Relaxed structures: MgAg3ZnGa

Films of MgAg3ZnGa were cut with (001) or (100) faces. Each has the bulk's composition, and bare surfaces. Indices refer to the conventional cell of the ordered crystal (P21/m). The in-plane lattice was held at the bulk's, and all atoms relaxed.

MgAg3ZnGa (P21/m), relaxed in r2SCAN+SOC:
{"group": "P2_1/m", "cell": {"a": 7.719, "b": 2.936, "c": 9.303, "beta": 104.89}, "sites": [["Ag", "2e", 0.1443, 0.25, 0.1016], ["Ag", "2e", 0.2131, 0.75, 0.8523], ["Ag", "2e", 0.2852, 0.25, 0.608], ["Ga", "2e", 0.4047, 0.25, 0.3596], ["Mg", "2e", 0.0676, 0.75, 0.357], ["Zn", "2e", 0.4668, 0.75, 0.1164]]}

The (001) surface of MgAg3ZnGa (P21/m), 8.9 Å film, relaxed in r2SCAN:
12
Lattice="7.7216 0 0 0 2.9369 0 0 0 20.0001" pbc="T T F"
Ag 0.804 0.734 6.517
Ga 3.053 2.203 6.714
Mg 5.496 0.734 6.876
Ag 7.266 2.203 8.568
Zn 2.009 0.734 9.017
Ag 4.35 2.203 9.173
Ag 6.21 0.734 10.827
Zn 0.829 2.203 10.983
Ag 3.294 0.734 11.432
Mg 5.063 2.203 13.124
Ga 7.506 0.734 13.286
Ag 2.034 2.203 13.483

The (001) surface of MgAg3ZnGa (P21/m), 8.9 Å film, relaxed in PBEsol:
12
Lattice="7.6592 0 0 0 2.9187 0 0 0 20.0001" pbc="T T F"
Ag 0.805 0.73 6.553
Ga 3.037 2.189 6.716
Mg 5.487 0.73 6.907
Ag 7.229 2.189 8.602
Zn 1.997 0.73 9.009
Ag 4.321 2.189 9.171
Ag 6.154 0.73 10.829
Zn 0.818 2.189 10.991
Ag 3.245 0.73 11.398
Mg 4.987 2.189 13.093
Ga 7.438 0.73 13.284
Ag 2.011 2.189 13.447

The (001) surface of MgAg3ZnGa (P21/m), 8.9 Å film, relaxed in r2SCAN+SOC:
12
Lattice="7.7188 0 0 0 2.9363 0 0 0 20.0001" pbc="T T F"
Ag 0.805 0.734 6.52
Ga 3.054 2.202 6.713
Mg 5.496 0.734 6.877
Ag 7.263 2.202 8.569
Zn 2.009 0.734 9.017
Ag 4.348 2.202 9.174
Ag 6.208 0.734 10.826
Zn 0.829 2.202 10.983
Ag 3.293 0.734 11.431
Mg 5.06 2.202 13.123
Ga 7.502 0.734 13.287
Ag 2.032 2.202 13.48

The (100) surface of MgAg3ZnGa (P21/m), 14.8 Å film, relaxed in r2SCAN+SOC:
24
Lattice="2.9363 0 0 0 9.3032 0 0 0 26.7878" pbc="T T F"
Mg 2.202 2.982 6.586
Ag 0.734 0.596 7.124
Ag 2.202 7.471 7.536
Ag 0.734 5.057 7.899
Ga 0.734 2.559 9.097
Zn 2.202 0.099 9.447
Zn 0.734 7.084 9.89
Ga 2.202 4.783 10.297
Ag 2.202 2.216 11.378
Ag 0.734 9.075 11.764
Ag 2.202 6.632 12.319
Mg 0.734 4.168 12.867
Mg 2.202 1.092 13.921
Ag 0.734 7.932 14.468
Ag 2.202 5.489 15.024
Ag 0.734 3.044 15.41
Ga 0.734 0.478 16.491
Zn 2.202 7.479 16.898
Zn 0.734 5.161 17.341
Ga 2.202 2.702 17.691
Ag 2.202 0.203 18.889
Ag 0.734 7.092 19.251
Ag 2.202 4.665 19.664
Mg 0.734 2.279 20.201
